Crystal record: InAlAsBi (Pmmn)

This crystal was built from InAlAsSb (Pmmn; itself made from InSb by substitution) by replacing Sb by Bi.

Method
PBEsol: plane-wave DFT (VASP), gave the structure
PET-OMAD-S: machine-learned potential, relaxed for itself

Computing times, on virtual CPUs of a shared Intel Xeon server
Method | k-points | One run
PBEsol (VASP) | 7×8×6 | not given
r2SCAN (GPAW) | 7×8×6 | 4.3 min on 8 CPUs
r2SCAN-L (VASP) | 7×8×6 | not given
HSE06 (VASP) | 6×8×6 | not given
HSEsol (VASP) | 6×8×6 | not given
PET-OMAD-S | n/a | under 1 s on 1 CPU
One run is the wall time to compute the 8-atom cell from scratch, at fixed geometry with those k-points, plus any analysis of its bands, orbitals and charges, which differs between methods. HSE06 (VASP) takes its exact exchange from every second k-point along each axis. HSEsol (VASP) takes its exact exchange from every second k-point along each axis.

The cell's proportions changed by 74% as it relaxed. The thermal expansion is from quasi-harmonic theory to first order, for the perfect crystal. Against 85 measured crystals, PBEsol's mean coefficient was typically 8% off in insulators and 12% in metals, mostly too low, and one time in ten a quarter off or more. The phonons were computed in supercells, with k-meshes of their own and a smearing of 0.3 eV. The heat capacity is that of harmonic phonons and any free electrons at the static lattice, with the work of expansion. Against 97 measured crystals, PBEsol's heat capacity was typically 1.5% off, and one time in ten 5% or more.

Structure
The crystal is orthorhombic (Pmmn). Its primitive cell in JSON:
{"lattice_angstrom": [[5.6764, 0.0, 0.0], [0.0, 3.814, 0.0], [0.0, 0.0, 8.8292]], "species": ["Al", "Al", "As", "As", "In", "In", "Bi", "Bi"], "fractional": [[0.0, 0.0, 0.1831], [0.5, 0.5, 0.8169], [0.0, 0.5, 0.372], [0.5, 0.0, 0.628], [0.0, 0.0, 0.6174], [0.5, 0.5, 0.3826], [0.0, 0.5, 0.9131], [0.5, 0.0, 0.0869]]}

Properties
Property | Method and value
Formation energy (eV/atom) | PBEsol gives −0.032, PET-OMAD-S gives −0.017
Volume per atom (Å³) | PBEsol gives 23.89, PET-OMAD-S gives 23.89
Mean linear thermal expansion coefficient at 300 K (10⁻⁶/K) | PBEsol gives 17.8
Heat capacity at constant pressure at 300 K (J/(K·mol of atoms)) | PBEsol gives 25.1

It has no band gap in PBEsol. It has none in HSE06 or HSEsol either.

Stability
At 0 K, PBEsol finds no imaginary vibration at the zone centre, though PET-OMAD-S finds a vibration that is very soft or unstable.